Relaxed structures: SbInNi2O6

Biaxial strain was applied to SbInNi2O6 in the (0001) plane. Positive strain is tensile. Indices refer to the conventional cell of the ordered crystal (R3). The atoms and the rest of the lattice relaxed, so that the only stress is the imposed one.

SbInNi2O6 (R3), +3% biaxial strain in the (0001) plane, spin-polarized, relaxed in PBEsol (VASP):
{"group": "R3", "cell": {"a": 5.36, "c": 13.513}, "sites": [["In", "3a", 0, 0, 0.2103], ["Ni", "3a", 0, 0, 0.4927], ["Ni", "3a", 0, 0, 0.9995], ["O", "9b", 0.0228, 0.7221, 0.598], ["O", "9b", 0.0229, 0.3555, 0.7603], ["Sb", "3a", 0, 0, 0.6989]]}

SbInNi2O6 (R3), +3% biaxial strain in the (0001) plane, other dimensions held, spin-polarized, relaxed in PBEsol (VASP):
{"group": "R3", "cell": {"a": 5.36, "c": 13.978}, "sites": [["In", "3a", 0, 0, 0.2073], ["Ni", "3a", 0, 0, 0.0004], ["Ni", "3a", 0, 0, 0.4946], ["O", "9b", 0.0206, 0.721, 0.5989], ["O", "9b", 0.0243, 0.3539, 0.7601], ["Sb", "3a", 0, 0, 0.6972]]}
